Relaxed structures: ZrTiSe2Te2

Sheets with different numbers of (100) layers were taken from layered ZrTiSe2Te2, stacked as in the bulk. Indices refer to the conventional cell of the ordered crystal (Pm). On the hexagonal axes of the simpler crystal in which Ti and Zr aren't told apart, (100) is of the type {0001}. Each sheet stands free in vacuum, and its atoms and in-plane lattice relaxed.

A sheet of ZrTiSe2Te2 (Pm), 1 layer, relaxed in PBE+D3(BJ):
6
Lattice="3.6979 0 0 0 6.4478 0 0 0 16.4201" pbc="T T F"
Te 1.849 1.028 6.535
Te 0 4.353 6.499
Ti 0 0.003 8.378
Zr 1.849 3.227 8.437
Se 1.849 5.459 9.836
Se 0 2.049 9.915

A sheet of ZrTiSe2Te2 (Pm), 2 layers, relaxed in PBE+D3(BJ):
12
Lattice="3.6923 0 0 0 6.4337 0 0 0 22.6937" pbc="T T F"
Te 1.846 1.021 6.522
Te 0 4.348 6.482
Ti 0 0.001 8.371
Zr 1.846 3.215 8.41
Se 1.846 5.443 9.826
Se 0 2.05 9.903
Te 1.846 1.009 12.83
Te 0 4.324 12.791
Zr 1.846 3.202 14.72
Ti 0 6.414 14.657
Se 1.846 5.432 16.126
Se 0 2.025 16.205

A sheet of ZrTiSe2Te2 (Pm), 3 layers, relaxed in PBE+D3(BJ):
18
Lattice="3.6907 0 0 0 6.4277 0 0 0 28.9673" pbc="T T F"
Te 1.845 1.015 6.522
Te 0 4.339 6.482
Zr 1.845 3.208 8.411
Ti 0 6.425 8.371
Se 1.845 5.435 9.827
Se 0 2.044 9.906
Te 1.845 1.003 12.821
Te 0 4.324 12.777
Zr 1.845 3.196 14.694
Ti 0 6.409 14.652
Se 1.845 5.423 16.114
Se 0 2.03 16.191
Te 1.845 0.992 19.102
Te 0 4.305 19.062
Ti 0 6.392 20.929
Zr 1.845 3.183 20.992
Se 1.845 5.411 22.399
Se 0 2.008 22.478
